Trigonal Mo3W3Pt2 from first principles

This crystal was modelled from Mo3Pt (Pm-3n) by replacing 50% of the Mo by Ta in an ordered pattern, then replacing Ta by W.

How was it computed?
Our DFT code relaxed the cell in PBEsol, with our DFT code's soft PAW datasets, plane waves to 420 eV, Gaussian smearing of 0.1 eV. A copy was also relaxed with the hybrid HSE06 (our DFT code) and the machine-learned potential SevenNet-l3i5.

Computing times, on virtual CPUs of a shared AMD EPYC server
Method | k-points | One run
PBEsol (our DFT code) | 8×8×8 | 85 s on 1 CPU
OFR2 (VASP) | 8×8×8 | not given
r2SCAN (our DFT code) | 8×8×8 | 77 s on 1 CPU
HSE06 (our DFT code) | 7×7×7 | 2.9 min on 8 CPUs
SevenNet-l3i5 | n/a | 1.3 s on 1 CPU
One run is the wall time to compute the 8-atom cell from scratch, at fixed geometry with those k-points, plus any analysis of its bands, orbitals and charges, which differs between methods.

HSE06 tends to make a metal's bands too wide and its moments too large, so a GGA is often nearer to measurement. The density of states is a broadened average over interpolated bands, and can be 20% or more from the value at the Fermi level itself.

Where are the atoms?
The crystal is trigonal (R32). Its primitive cell in JSON:
{"lattice_angstrom": [[4.971, -0.0002, -0.0002], [-0.0002, 4.971, -0.0002], [-0.0002, -0.0002, 4.971]], "species": ["Mo", "Mo", "Mo", "W", "W", "W", "Pt", "Pt"], "fractional": [[0.25, 0.0003, 0.4997], [0.4997, 0.25, 0.0003], [0.0003, 0.4997, 0.25], [0.75, 0.0004, 0.4996], [0.4996, 0.75, 0.0004], [0.0004, 0.4996, 0.75], [0.0, 0.0, 0.0], [0.5, 0.5, 0.5]]}

What is known of its stability?
At 0 K, PBEsol finds no imaginary vibration at the zone centre.

What does the calculation predict?
Property | PBEsol | HSE06 | SevenNet-l3i5
Formation energy (eV/atom) | −0.072 | −0.016 | −0.097
Volume per atom (Å³) | 15.36 | 15.39 | 15.95
Bulk modulus (GPa) | 305 | n/a | 266
Density of states at E_F (states/eV per atom) | 0.97 | 0.74 | n/a
Shear modulus (GPa) | 100 | n/a | 66
Debye temperature from elasticity (K) | 331 | n/a | 272

It has no band gap in PBEsol, and the states at the Fermi level are mainly Mo d and W d. It has none in HSE06 either.